Tetragonal Nb8Mo from first principles

The starting structure is a calculated one from the Alexandria database (agm003300259).

r2SCAN: meta-GGA DFT (our DFT code), gave the structure
HSE06: hybrid DFT (our DFT code), at the r2SCAN geometry
PBEsol: plane-wave DFT (our DFT code), relaxed for itself
PET-MAD-S 1.6: machine-learned potential, relaxed for itself

Computing times, on virtual CPUs of a shared AMD EPYC server
Method | k-points | One run
r2SCAN (our DFT code) | 11×11×11 | 92 s on 1 CPU
r2SCAN (VASP) | 11×11×11 | not given
PBEsol (our DFT code) | 11×11×11 | 72 s on 1 CPU
r2SCAN+SOC (our DFT code) | 11×11×11 | 80 s on 4 CPUs
HSE06 (our DFT code) | 10×10×10 | 74 s on 16 CPUs
PET-MAD-S 1.6 | n/a | under 1 s on 1 CPU
One run is the wall time to compute the 9-atom cell from scratch, at fixed geometry with those k-points, plus any analysis of its bands, orbitals and charges, which differs between methods.

HSE06 tends to make a metal's bands too wide and its moments too large, so a GGA is often nearer to measurement. The density of states is a broadened average over interpolated bands, and can be 20% or more from the value at the Fermi level itself.

Property | r2SCAN | HSE06 | PBEsol | PET-MAD-S 1.6
Formation energy (eV/atom) | −0.030 | n/a | −0.030 | −0.026
Volume per atom (Å³) | 17.72 | n/a | 17.23 | 17.97
Bulk modulus (GPa) | n/a | n/a | 190 | 114
Density of states at E_F (states/eV per atom) | 1.29 | 1.07 | 1.31 | n/a
Shear modulus (GPa) | n/a | n/a | 24 | 21
Debye temperature from elasticity (K) | n/a | n/a | 216 | 201
Highest phonon at Γ (cm⁻¹) | n/a | n/a | 204 | 196

It has no band gap in r2SCAN, and the states at the Fermi level are mainly Nb d. It has none in HSE06 either.

At 0 K, PBEsol finds no imaginary vibration at the zone centre.

The crystal is tetragonal, I4/mmm (No. 139), with a = 9.872 Å, c = 3.273 Å. Its sites are Nb 8h (0.337, 0.337, 0), 8i (0, 0.333, 0); Mo 2a (0, 0, 0).